Relaxed structures: HfSnS4

Films of HfSnS4 with (110) faces were cut to different thicknesses. Each has the bulk's composition, and bare surfaces. Indices refer to the conventional cell of the ordered crystal (Imma). On the cubic axes of the simpler crystal in which Sn and Hf aren't told apart, (110) is of the type {100}. The in-plane lattice was held at the bulk's, and all atoms relaxed.

The (110) surface of HfSnS4 (Imma), 5.2 Å film, relaxed in r2SCAN (VASP):
12
Lattice="7.3752 0.0047 0 -0.114 7.3743 0 0 0 15.7252" pbc="T T F"
S 5.803 5.843 6.09
S 1.588 1.871 6.425
S 5.474 2.262 6.497
S 1.897 5.346 6.667
Sn 0.272 7.105 6.838
Hf 7.237 3.951 6.873
Sn 2.207 1.581 8.887
Hf 5.358 2.041 8.852
S 3.877 7.359 9.059
S 7.018 3.831 9.228
S 0.086 0.345 9.3
S 3.443 3.445 9.635

The (110) surface of HfSnS4 (Imma), 7.8 Å film, relaxed in r2SCAN (VASP):
18
Lattice="7.3752 0.0047 0 -0.114 7.3743 0 0 0 18.3347" pbc="T T F"
S 5.858 5.764 6.228
S 1.939 5.211 6.405
S 1.698 1.838 6.513
S 5.578 2.108 6.697
Hf 7.273 3.822 6.819
Sn 0.426 7.032 6.815
S 3.78 0.087 9.08
S 3.654 3.714 9.112
S 0.115 0.117 9.223
Sn 1.885 1.915 9.167
Hf 5.572 1.918 9.167
S -0.011 3.743 9.254
Hf 3.871 0.013 11.516
Sn 3.229 4.173 11.52
S 5.566 1.727 11.638
S 2.071 1.992 11.821
S 1.716 5.994 11.93
S 5.172 5.445 12.107

The (110) surface of HfSnS4 (Imma), 10.4 Å film, relaxed in r2SCAN (VASP):
24
Lattice="7.3752 0.0047 0 -0.114 7.3743 0 0 0 20.9443" pbc="T T F"
S 5.871 5.806 6.178
S 1.652 1.848 6.524
S 1.944 5.227 6.504
S 5.489 2.169 6.628
Hf 7.256 3.845 6.797
Sn 0.415 7.037 6.885
Hf 5.425 1.915 9.031
Sn 1.851 2.001 9.191
S 3.651 3.79 9.209
S 7.276 3.763 9.204
S 0.023 0.202 9.259
S 3.677 0.161 9.262
S 1.877 1.987 11.735
S 5.506 2.019 11.683
S 1.848 5.737 11.74
S 5.406 5.672 11.685
Sn 3.637 3.816 11.754
Hf 3.78 0.243 11.913
Sn 5.953 5.175 14.059
Hf 1.766 5.756 14.147
S 3.528 0.175 14.316
S 0.413 3.67 14.44
S 3.786 4.017 14.42
S 7.158 7.114 14.766
